Crystal record: VTa4HfC6 (P-3m1)

VTa4HfC6 was derived from VTa4NbC6 (P-3m1; itself made from TaC by substitution) by replacing Nb by Hf.

Method
Our DFT code relaxed the cell in r2SCAN, with our DFT code's soft PAW datasets, plane waves to 500 eV, Gaussian smearing of 0.1 eV. A copy was also relaxed with the hybrid HSE06 (our DFT code), PBEsol (our DFT code) and the machine-learned potential PET-OMAD-S.

Computing times, on virtual CPUs of a shared AMD EPYC server
Method | k-points | One run
r2SCAN (our DFT code) | 13×13×2 | 48 s on 1 CPU
r2SCAN (VASP) | 13×13×2 | not given
PBEsol (our DFT code) | 13×13×2 | 22 s on 1 CPU
MS-PBEl (VASP) | 13×13×2 | not given
r2SCAN+D3(BJ)-ATM (our DFT code) | 13×13×2 | 28 s on 1 CPU
HSE06 (our DFT code) | 12×12×2 | 36 s on 6 CPUs
HISS (our DFT code) | 12×12×2 | 41 s on 6 CPUs
PET-OMAD-S | n/a | under 1 s on 1 CPU
One run is the wall time to compute the 12-atom cell from scratch, at fixed geometry with those k-points, plus any analysis of its bands, orbitals and charges, which differs between methods.

The formation energy's elemental references include diamond-cubic C. HSE06 tends to make a metal's bands too wide and its moments too large, so a GGA is often nearer to measurement. The density of states is a broadened average over interpolated bands, and can be 20% or more from the value at the Fermi level itself.

Structure
The crystal is trigonal, P-3m1 (No. 164), with a = 3.148 Å, c = 15.339 Å. Its sites are C 2c (0, 0, 0.2581), 2d (1/3, 2/3, 0.4241), 2d (2/3, 1/3, 0.0902); V 1b (0, 0, 1/2); Hf 1a (0, 0, 0); Ta 2d (1/3, 2/3, 0.1728), 2d (2/3, 1/3, 0.3428).

Properties
Property | r2SCAN | HSE06 | PBEsol | PET-OMAD-S
Formation energy (eV/atom) | −0.776 | −0.754 | −0.705 | −0.718
Volume per atom (Å³) | 10.97 | 10.86 | 10.78 | 10.76
Bulk modulus (GPa) | n/a | n/a | 321 | 289
Density of states within 0.4 eV of E_F (states/eV per atom) | 0.34 | 0.28 | 0.35 | n/a
Shear modulus (GPa) | n/a | n/a | 223 | 171
Debye temperature from elasticity (K) | n/a | n/a | 614 | 539

It has no band gap in r2SCAN, and the states at the Fermi level are mainly Ta d and V d. It has none in HSE06 or HISS either.

Stability
At 0 K, PET-OMAD-S finds it unstable, with imaginary vibration in a supercell of 48 atoms (down to 60i cm⁻¹).